Relaxed structures: CrCoPt2

In CrCoPt2, one Co atom in 8 was replaced by Cu or Ir. All runs used one cell of 32 atoms, in which the atoms and the lattice relaxed.

CrCoPt2 (P4/mmm), spin-polarized, relaxed in r2SCAN:
{"group": "P4/mmm", "cell": {"a": 3.861, "c": 3.727}, "sites": [["Co", "1c", 0.5, 0.5, 0], ["Cr", "1a", 0, 0, 0], ["Pt", "2e", 0, 0.5, 0.5]]}

Cu substituting for Co in CrCoPt2 (P4/mmm), 1 in 8, spin-polarized, relaxed in PBEsol (doubtful):
{"group": "I4/mmm", "cell": {"a": 7.599, "c": 14.709}, "sites": [["Co", "2a", 0, 0, 0], ["Co", "4c", 0, 0.5, 0], ["Co", "4d", 0, 0.5, 0.25], ["Co", "4e", 0, 0, 0.2506], ["Cr", "8f", 0.25, 0.25, 0.25], ["Cr", "8h", 0.2462, 0.2462, 0], ["Cu", "2b", 0, 0, 0.5], ["Pt", "16n", 0, 0.2501, 0.1255], ["Pt", "16n", 0, 0.251, 0.3746]]}

Cu substituting for Co in CrCoPt2 (P4/mmm), 1 in 8, spin-polarized, relaxed in r2SCAN (second run):
{"group": "I4/mmm", "cell": {"a": 7.792, "c": 14.737}, "sites": [["Co", "2a", 0, 0, 0], ["Co", "4c", 0, 0.5, 0], ["Co", "4d", 0, 0.5, 0.25], ["Co", "4e", 0, 0, 0.2495], ["Cr", "8f", 0.25, 0.25, 0.25], ["Cr", "8h", 0.2493, 0.2493, 0.5], ["Cu", "2b", 0, 0, 0.5], ["Pt", "16n", 0, 0.2497, 0.1253], ["Pt", "16n", 0, 0.25, 0.3748]]}

Ir substituting for Co in CrCoPt2 (P4/mmm), 1 in 8, spin-polarized, relaxed in r2SCAN (second run) (doubtful):
{"group": "I4/mmm", "cell": {"a": 7.736, "c": 14.985}, "sites": [["Co", "2b", 0, 0, 0.5], ["Co", "4c", 0, 0.5, 0], ["Co", "4d", 0, 0.5, 0.25], ["Co", "4e", 0, 0, 0.2532], ["Cr", "8f", 0.25, 0.25, 0.25], ["Cr", "8h", 0.2457, 0.2457, 0], ["Ir", "2a", 0, 0, 0], ["Pt", "16n", 0, 0.2496, 0.3759], ["Pt", "16n", 0, 0.2503, 0.1278]]}
